Relaxed structures: ScZn

One point defect at a time was put into ScZn: Zn vacancy; Zn-on-Sc antisite. The perfect cell has 32 atoms. Its lattice was held, and the atoms relaxed.

A neutral Zn vacancy in ScZn (Pm-3m), 32-atom cell, relaxed in r2SCAN (VASP):
{"group": "Fm-3m", "cell": {"a": 13.337}, "sites": [["Sc", "32f", 0.1225, 0.1225, 0.3775], ["Sc", "32f", 0.1256, 0.1256, 0.1256], ["Zn", "4a", 0, 0, 0], ["Zn", "8c", 0.25, 0.25, 0.25], ["Zn", "24d", 0, 0.25, 0.25], ["Zn", "24e", 0, 0, 0.2474]]}

A neutral Zn vacancy in ScZn (Pm-3m), 32-atom cell, relaxed in PBEsol (GPAW):
{"group": "Fm-3m", "cell": {"a": 13.192}, "sites": [["Sc", "32f", 0.1224, 0.1224, 0.3776], ["Sc", "32f", 0.1257, 0.1257, 0.1257], ["Zn", "4a", 0, 0, 0], ["Zn", "8c", 0.25, 0.25, 0.25], ["Zn", "24d", 0, 0.25, 0.25], ["Zn", "24e", 0, 0, 0.2464]]}

A neutral Zn-on-Sc antisite in ScZn (Pm-3m), 32-atom cell, relaxed in r2SCAN (VASP):
{"group": "Fm-3m", "cell": {"a": 13.337}, "sites": [["Sc", "4b", 0, 0, 0.5], ["Sc", "8c", 0.25, 0.25, 0.25], ["Sc", "24d", 0, 0.25, 0.25], ["Sc", "24e", 0, 0, 0.2449], ["Zn", "4a", 0, 0, 0], ["Zn", "32f", 0.1225, 0.1225, 0.1225], ["Zn", "32f", 0.1229, 0.1229, 0.3771]]}

A neutral Zn-on-Sc antisite in ScZn (Pm-3m), 32-atom cell, relaxed in PBEsol (GPAW):
{"group": "Fm-3m", "cell": {"a": 13.192}, "sites": [["Sc", "4b", 0, 0, 0.5], ["Sc", "8c", 0.25, 0.25, 0.25], ["Sc", "24d", 0, 0.25, 0.25], ["Sc", "24e", 0, 0, 0.2449], ["Zn", "4a", 0, 0, 0], ["Zn", "32f", 0.1228, 0.1228, 0.1228], ["Zn", "32f", 0.123, 0.123, 0.377]]}
